Relaxed structures: In7GaAs8

The amount of Cd in In7GaAs8 was varied, by putting it in place of one In atom (site 4 of 5) in cells of 32 and 16 atoms. In each cell the atoms and the lattice relaxed.

In7GaAs8 (Cm), relaxed in r2SCAN (our DFT code):
{"group": "Cm", "cell": {"a": 14.834, "b": 8.564, "c": 7.408, "beta": 109.49}, "sites": [["As", "2a", 0.0011, 0, 0.006], ["As", "2a", 0.2491, 0.5, 0.4968], ["As", "2a", 0.2587, 0, 0.5079], ["As", "2a", 0.4965, 0, 0.9798], ["As", "4b", 0.25, 0.2497, 0.9998], ["As", "4b", 0.4974, 0.2386, 0.5053], ["Ga", "2a", 0.4376, 0, 0.6246], ["In", "2a", 0.1852, 0.5, 0.1196], ["In", "2a", 0.1896, 0, 0.1302], ["In", "2a", 0.4377, 0.5, 0.6259], ["In", "4b", 0.1873, 0.2499, 0.6242], ["In", "4b", 0.4376, 0.2462, 0.1254]]}

In7GaAs8 (Cm), relaxed in PBEsol (our DFT code):
{"group": "Cm", "cell": {"a": 14.797, "b": 8.537, "c": 7.386, "beta": 109.51}, "sites": [["As", "2a", 0.0035, 0.5, 0.0199], ["As", "2a", 0.2414, 0.5, 0.4921], ["As", "2a", 0.2507, 0, 0.5031], ["As", "2a", 0.4989, 0.5, 0.9942], ["As", "4b", 0.0025, 0.2612, 0.4947], ["As", "4b", 0.25, 0.2503, 0.0002], ["Ga", "2a", 0.0625, 0.5, 0.3755], ["In", "2a", 0.0622, 0, 0.3743], ["In", "2a", 0.3106, 0.5, 0.8699], ["In", "2a", 0.3148, 0, 0.8802], ["In", "4b", 0.0623, 0.2538, 0.8744], ["In", "4b", 0.3129, 0.2502, 0.3761]]}

In7GaAs8 (Cm), relaxed in N12 (VASP):
{"group": "Cm", "cell": {"a": 14.776, "b": 8.527, "c": 7.379, "beta": 109.5}, "sites": [["As", "2a", 0.0035, 0.5, 0.0202], ["As", "2a", 0.242, 0.5, 0.4925], ["As", "2a", 0.2507, 0, 0.5032], ["As", "2a", 0.4989, 0.5, 0.9939], ["As", "4b", 0.0024, 0.2609, 0.4947], ["As", "4b", 0.2499, 0.2503, 0], ["Ga", "2a", 0.063, 0.5, 0.3768], ["In", "2a", 0.0622, 0, 0.3736], ["In", "2a", 0.3106, 0.5, 0.87], ["In", "2a", 0.3149, 0, 0.8804], ["In", "4b", 0.0622, 0.2538, 0.8743], ["In", "4b", 0.3127, 0.2498, 0.3757]]}

In7GaAs8 (Cm), relaxed in r2SCAN+D3(BJ) (our DFT code):
{"group": "Cm", "cell": {"a": 14.762, "b": 8.522, "c": 7.372, "beta": 109.49}, "sites": [["As", "2a", 0.0035, 0.5, 0.0204], ["As", "2a", 0.2413, 0.5, 0.492], ["As", "2a", 0.2508, 0, 0.5032], ["As", "2a", 0.4989, 0.5, 0.994], ["As", "4b", 0.0026, 0.2615, 0.4947], ["As", "4b", 0.25, 0.2503, 0.0002], ["Ga", "2a", 0.0625, 0.5, 0.3755], ["In", "2a", 0.0622, 0, 0.3742], ["In", "2a", 0.3105, 0.5, 0.8697], ["In", "2a", 0.3148, 0, 0.8804], ["In", "4b", 0.0623, 0.2539, 0.8745], ["In", "4b", 0.3128, 0.2502, 0.376]]}

In7GaAs8 (Cm), relaxed in HSE06 (our DFT code):
{"group": "Cm", "cell": {"a": 14.833, "b": 8.564, "c": 7.416, "beta": 109.46}, "sites": [["As", "2a", 0.0033, 0.5, 0.019], ["As", "2a", 0.2419, 0.5, 0.4926], ["As", "2a", 0.2508, 0, 0.5031], ["As", "2a", 0.499, 0.5, 0.9946], ["As", "4b", 0.0025, 0.2608, 0.4951], ["As", "4b", 0.25, 0.2503, 0.0002], ["Ga", "2a", 0.0624, 0.5, 0.3752], ["In", "2a", 0.0623, 0, 0.3742], ["In", "2a", 0.3106, 0.5, 0.8701], ["In", "2a", 0.3146, 0, 0.88], ["In", "4b", 0.0624, 0.2535, 0.8746], ["In", "4b", 0.3127, 0.2501, 0.3756]]}

In7GaAs8 (Cm), relaxed in rev-vdW-DF2 (CP2K):
{"group": "Cm", "cell": {"a": 15.056, "b": 8.689, "c": 7.514, "beta": 109.53}, "sites": [["As", "2a", 0.004, 0.5, 0.0219], ["As", "2a", 0.2405, 0.5, 0.4911], ["As", "2a", 0.251, 0, 0.5017], ["As", "2a", 0.4994, 0.5, 0.9944], ["As", "4b", 0.002, 0.2601, 0.4959], ["As", "4b", 0.2504, 0.2503, 0.9987], ["Ga", "2a", 0.0611, 0.5, 0.3791], ["In", "2a", 0.0626, 0, 0.3744], ["In", "2a", 0.311, 0.5, 0.8686], ["In", "2a", 0.3155, 0, 0.879], ["In", "4b", 0.0628, 0.2541, 0.8757], ["In", "4b", 0.3123, 0.2508, 0.3746]]}

Cd substituting for In (site 4 of 5) in In7GaAs8 (Cm), 7.14% Cd, relaxed in r2SCAN (our DFT code):
32
Lattice="0 -8.5292 0 -7.4112 4.2646 -0.0013 -2.4727 4.2646 -14.0161" pbc="T T T"
As -6.179 2.138 -14.014
As -6.179 6.391 -14.014
As -2.472 0 -13.864
In -2.461 -4.265 -11.4
In -6.188 -2.115 -11.39
Ga -2.478 0 -11.374
In -6.188 2.115 -11.39
As -7.522 4.265 -10.558
As -3.665 -2.038 -10.535
As -7.42 0 -10.483
As -3.665 2.038 -10.535
In -3.698 -2.076 -7.872
Cd -7.368 0 -7.879
In -3.698 2.076 -7.872
In -7.453 4.265 -7.912
As -4.947 4.265 -7.055
As -8.643 -2.116 -7.004
As -8.643 2.116 -7.004
As -4.955 0 -6.847
In -1.233 -6.405 -4.4
In -4.94 -4.265 -4.4
In -1.233 -2.124 -4.4
Ga -4.925 0 -4.392
As -2.463 -4.265 -3.482
As -6.126 -2.033 -3.54
As -2.575 0 -3.541
As -6.126 2.033 -3.54
In -6.177 -2.099 -0.888
In -2.483 0 -0.917
In -6.177 2.099 -0.888
In -2.447 -4.265 -0.847
As -7.417 4.265 -0.041

Cd substituting for In (site 4 of 5) in In7GaAs8 (Cm), 7.14% Cd, relaxed in PBEsol (our DFT code):
32
Lattice="0 -8.5046 0 -7.3802 4.2523 -0.0029 -2.4655 4.2523 -13.9712" pbc="T T T"
As -6.156 2.131 -13.968
As -6.156 6.373 -13.968
As -2.464 0 -13.82
In -2.454 -4.252 -11.363
In -6.165 -2.11 -11.352
In -6.165 2.11 -11.352
Ga -2.47 0 -11.336
As -3.652 -2.034 -10.5
As -3.652 2.034 -10.5
As -7.491 4.252 -10.522
As -7.391 0 -10.438
Cd -7.338 0 -7.854
In -7.428 4.252 -7.885
In -3.684 -2.07 -7.849
In -3.684 2.07 -7.849
As -8.602 -2.1 -6.987
As -8.602 2.1 -6.987
As -4.928 4.252 -7.034
As -4.943 0 -6.832
In -1.229 -6.388 -4.387
In -4.923 -4.252 -4.389
In -1.229 -2.116 -4.387
Ga -4.907 0 -4.379
As -2.453 -4.252 -3.472
As -6.102 -2.028 -3.531
As -2.564 0 -3.531
As -6.102 2.028 -3.531
In -6.153 -2.092 -0.889
In -2.473 0 -0.915
In -6.153 2.092 -0.889
In -2.436 -4.252 -0.848
As -7.384 4.252 -0.04

Cd substituting for In (site 4 of 5) in In7GaAs8 (Cm), 7.14% Cd, relaxed in N12 (VASP):
32
Lattice="0 -8.4965 0 -7.3785 4.2482 -0.0021 -2.4633 4.2482 -13.9574" pbc="T T T"
As -2.464 0 -13.81
In -2.449 -4.248 -11.356
In -6.16 -2.104 -11.344
Ga -2.471 0 -11.323
In -6.16 2.104 -11.344
As -3.651 -2.035 -10.488
As -3.651 2.035 -10.488
As -7.485 4.248 -10.52
As -7.388 0 -10.434
In -7.419 4.248 -7.888
In -3.683 -2.068 -7.838
Cd -7.333 0 -7.84
In -3.683 2.068 -7.838
As -8.604 -2.111 -6.977
As -8.604 2.111 -6.977
As -4.927 4.248 -7.029
As -4.93 0 -6.814
In -1.229 -6.38 -4.383
In -4.919 -4.248 -4.388
In -1.229 -2.116 -4.383
Ga -4.907 0 -4.358
As -2.453 -4.248 -3.47
As -6.103 -2.032 -3.525
As -2.559 0 -3.525
As -6.103 2.032 -3.525
In -6.151 -2.092 -0.885
In -2.472 0 -0.915
In -6.151 2.092 -0.885
In -2.437 -4.248 -0.847
As -3.69 -2.119 0
As -0.006 0 -0.039
As -3.69 2.119 0

Cd substituting for In (site 4 of 5) in In7GaAs8 (Cm), 7.14% Cd, relaxed in r2SCAN+D3(BJ) (our DFT code):
32
Lattice="0 -8.4844 0 -7.3755 4.2422 -0.0011 -2.4605 4.2422 -13.9492" pbc="T T T"
As -6.149 2.127 -13.947
As -6.149 6.358 -13.947
As -2.46 0 -13.796
In -2.451 -4.242 -11.345
In -6.157 -2.105 -11.334
Ga -2.466 0 -11.319
In -6.157 2.105 -11.334
As -3.647 -2.027 -10.484
As -3.647 2.027 -10.484
As -7.487 4.242 -10.507
As -7.386 0 -10.432
In -7.417 4.242 -7.875
In -3.68 -2.064 -7.836
Cd -7.329 0 -7.842
In -3.68 2.064 -7.836
As -8.601 -2.103 -6.971
As -8.601 2.103 -6.971
As -4.923 4.242 -7.023
As -4.931 0 -6.813
In -1.226 -6.372 -4.379
In -4.917 -4.242 -4.38
In -1.226 -2.112 -4.379
Ga -4.901 0 -4.37
As -2.451 -4.242 -3.465
As -6.096 -2.021 -3.524
As -2.563 0 -3.524
As -6.096 2.021 -3.524
In -6.147 -2.087 -0.885
In -2.471 0 -0.913
In -6.147 2.087 -0.885
In -2.434 -4.242 -0.843
As -7.381 4.242 -0.04

Cd substituting for In (site 4 of 5) in In7GaAs8 (Cm), 7.14% Cd, relaxed in rev-vdW-DF2 (CP2K):
32
Lattice="0 -8.6609 0 -7.5104 4.3304 -0.0049 -2.5125 4.3304 -14.2168" pbc="T T T"
As -6.269 2.171 -14.216
As -6.269 6.49 -14.216
As -2.515 0 -14.06
In -2.502 -4.33 -11.569
In -6.286 -2.152 -11.554
In -6.286 2.152 -11.554
Ga -2.535 0 -11.528
As -3.728 -2.077 -10.685
As -3.728 2.077 -10.685
As -7.637 4.33 -10.705
As -7.527 0 -10.631
In -3.747 -2.113 -7.987
Cd -7.467 0 -7.998
In -3.747 2.113 -7.987
In -7.563 4.33 -8.02
As -5.017 4.33 -7.156
As -8.755 -2.14 -7.107
As -8.755 2.14 -7.107
As -5.023 0 -6.962
In -1.244 -6.505 -4.46
In -5.007 -4.33 -4.462
In -1.244 -2.156 -4.46
Ga -4.981 0 -4.469
As -6.202 -2.062 -3.595
As -2.601 0 -3.591
As -6.202 2.062 -3.595
As -2.492 -4.33 -3.535
In -2.48 -4.33 -0.864
In -6.262 -2.127 -0.905
In -2.518 0 -0.93
In -6.262 2.127 -0.905
As -7.513 4.33 -0.049

Cd substituting for In (site 4 of 5) in In7GaAs8 (Cm), 14.3% Cd, relaxed in r2SCAN (our DFT code):
16
Lattice="2.4508 0 -7.0098 0 -8.5097 0 -7.404 4.2549 -0.0183" pbc="T T T"
As -1.249 -6.368 -7.017
As -1.249 -2.141 -7.017
As -4.967 0 -6.857
In -1.25 -6.371 -4.408
In -4.937 -4.255 -4.421
In -1.25 -2.139 -4.408
Ga -4.933 0 -4.396
As -2.485 -4.255 -3.489
As -6.136 -2.029 -3.547
As -2.58 0 -3.546
As -6.136 2.029 -3.547
Cd -2.419 -4.255 -0.879
In -6.163 -2.071 -0.887
In -2.504 0 -0.91
In -6.163 2.071 -0.887
As -0.01 0 -0.047

Cd substituting for In (site 4 of 5) in In7GaAs8 (Cm), 14.3% Cd, relaxed in PBEsol (our DFT code):
16
Lattice="2.4411 0 -6.9802 0 -8.4746 0 -7.3728 4.2373 -0.0176" pbc="T T T"
As -4.954 0 -6.833
In -1.245 -6.345 -4.39
In -4.916 -4.237 -4.402
In -1.245 -2.129 -4.39
Ga -4.912 0 -4.377
As -2.474 -4.237 -3.463
As -6.111 -2.023 -3.531
As -2.568 0 -3.53
As -6.111 2.023 -3.531
Cd -2.407 -4.237 -0.876
In -6.137 -2.061 -0.882
In -2.497 0 -0.903
In -6.137 2.061 -0.882
As -3.679 -6.331 -0.01
As -3.679 -2.143 -0.01
As -0.01 0 -0.047

Cd substituting for In (site 4 of 5) in In7GaAs8 (Cm), 14.3% Cd, relaxed in N12 (VASP):
16
Lattice="2.4417 0 -6.9751 0 -8.4737 0 -7.3718 4.2368 -0.0166" pbc="T T T"
As -4.943 0 -6.819
In -1.246 -6.341 -4.39
In -4.913 -4.237 -4.401
In -1.246 -2.133 -4.39
Ga -4.908 0 -4.36
As -2.474 -4.237 -3.467
As -6.112 -2.026 -3.527
As -2.56 0 -3.529
As -6.112 2.026 -3.527
Cd -2.409 -4.237 -0.866
In -6.139 -2.061 -0.88
In -2.489 0 -0.908
In -6.139 2.061 -0.88
As -3.685 -6.344 -0.011
As -3.685 -2.13 -0.011
As -0.008 0 -0.048

Cd substituting for In (site 4 of 5) in In7GaAs8 (Cm), 14.3% Cd, relaxed in r2SCAN+D3(BJ) (our DFT code):
16
Lattice="2.4391 0 -6.9764 0 -8.4638 0 -7.3684 4.2319 -0.0181" pbc="T T T"
As -1.242 -6.332 -6.984
As -1.242 -2.132 -6.984
As -4.944 0 -6.822
In -1.243 -6.337 -4.386
In -4.915 -4.232 -4.4
In -1.243 -2.127 -4.386
Ga -4.909 0 -4.373
As -2.475 -4.232 -3.472
As -6.107 -2.018 -3.53
As -2.569 0 -3.53
As -6.107 2.018 -3.53
Cd -2.403 -4.232 -0.877
In -6.134 -2.06 -0.883
In -2.492 0 -0.906
In -6.134 2.06 -0.883
As -0.011 0 -0.047

Cd substituting for In (site 4 of 5) in In7GaAs8 (Cm), 14.3% Cd, relaxed in rev-vdW-DF2 (CP2K):
16
Lattice="2.4808 0 -7.1133 0 -8.6405 0 -7.5007 4.3203 -0.0208" pbc="T T T"
As -5.039 0 -6.95
In -1.268 -6.468 -4.482
In -5.001 -4.32 -4.491
In -1.268 -2.172 -4.482
Ga -4.991 0 -4.438
As -6.219 -2.065 -3.601
As -2.602 0 -3.594
As -6.219 2.065 -3.601
As -2.515 -4.32 -3.538
Cd -2.447 -4.32 -0.9
In -6.253 -2.099 -0.906
In -2.542 0 -0.918
In -6.253 2.099 -0.906
As -3.748 -6.458 -0.016
As -3.748 -2.183 -0.016
As -0.01 0 -0.048
